Relaxed structures: Ta5Mn4Fe

In Ta5Mn4Fe, every Fe atom was replaced by Co or Ni. Each began in the structure of Ta5Mn4Fe, and the atoms and the lattice relaxed within its symmetry.

Ta5Mn4Fe (P4/mmm), spin-polarized, relaxed in LDA (VASP):
{"group": "P4/mmm", "cell": {"a": 3.007, "c": 14.983}, "sites": [["Fe", "1d", 0.5, 0.5, 0.5], ["Mn", "2h", 0.5, 0.5, 0.1003], ["Mn", "2h", 0.5, 0.5, 0.3014], ["Ta", "1a", 0, 0, 0], ["Ta", "2g", 0, 0, 0.2001], ["Ta", "2g", 0, 0, 0.3998]]}

Ta5Mn4Fe (P4/mmm), spin-polarized, relaxed in HSE06 (our DFT code):
{"group": "P4/mmm", "cell": {"a": 3.048, "c": 15.322}, "sites": [["Fe", "1d", 0.5, 0.5, 0.5], ["Mn", "2h", 0.5, 0.5, 0.0993], ["Mn", "2h", 0.5, 0.5, 0.298], ["Ta", "1a", 0, 0, 0], ["Ta", "2g", 0, 0, 0.1987], ["Ta", "2g", 0, 0, 0.3972]]}

Ta5Mn4Co (P4/mmm), spin-polarized, relaxed in HSE06 (our DFT code):
{"group": "P4/mmm", "cell": {"a": 3.054, "c": 15.269}, "sites": [["Co", "1d", 0.5, 0.5, 0.5], ["Mn", "2h", 0.5, 0.5, 0.0995], ["Mn", "2h", 0.5, 0.5, 0.2993], ["Ta", "1a", 0, 0, 0], ["Ta", "2g", 0, 0, 0.1989], ["Ta", "2g", 0, 0, 0.3976]]}

Ta5Mn4Ni (P4/mmm), relaxed in PBEsol (our DFT code):
{"group": "P4/mmm", "cell": {"a": 3.026, "c": 15.185}, "sites": [["Mn", "2h", 0.5, 0.5, 0.0995], ["Mn", "2h", 0.5, 0.5, 0.2993], ["Ni", "1d", 0.5, 0.5, 0.5], ["Ta", "1a", 0, 0, 0], ["Ta", "2g", 0, 0, 0.1992], ["Ta", "2g", 0, 0, 0.3977]]}

Ta5Mn4Ni (P4/mmm), relaxed in LDA (VASP):
{"group": "P4/mmm", "cell": {"a": 3.004, "c": 15.083}, "sites": [["Mn", "2h", 0.5, 0.5, 0.0994], ["Mn", "2h", 0.5, 0.5, 0.2991], ["Ni", "1d", 0.5, 0.5, 0.5], ["Ta", "1a", 0, 0, 0], ["Ta", "2g", 0, 0, 0.1993], ["Ta", "2g", 0, 0, 0.3977]]}

Ta5Mn4Ni (P4/mmm), relaxed in HSE06 (our DFT code):
{"group": "P4/mmm", "cell": {"a": 3.05, "c": 15.228}, "sites": [["Mn", "2h", 0.5, 0.5, 0.1], ["Mn", "2h", 0.5, 0.5, 0.3005], ["Ni", "1d", 0.5, 0.5, 0.5], ["Ta", "1a", 0, 0, 0], ["Ta", "2g", 0, 0, 0.1993], ["Ta", "2g", 0, 0, 0.3976]]}
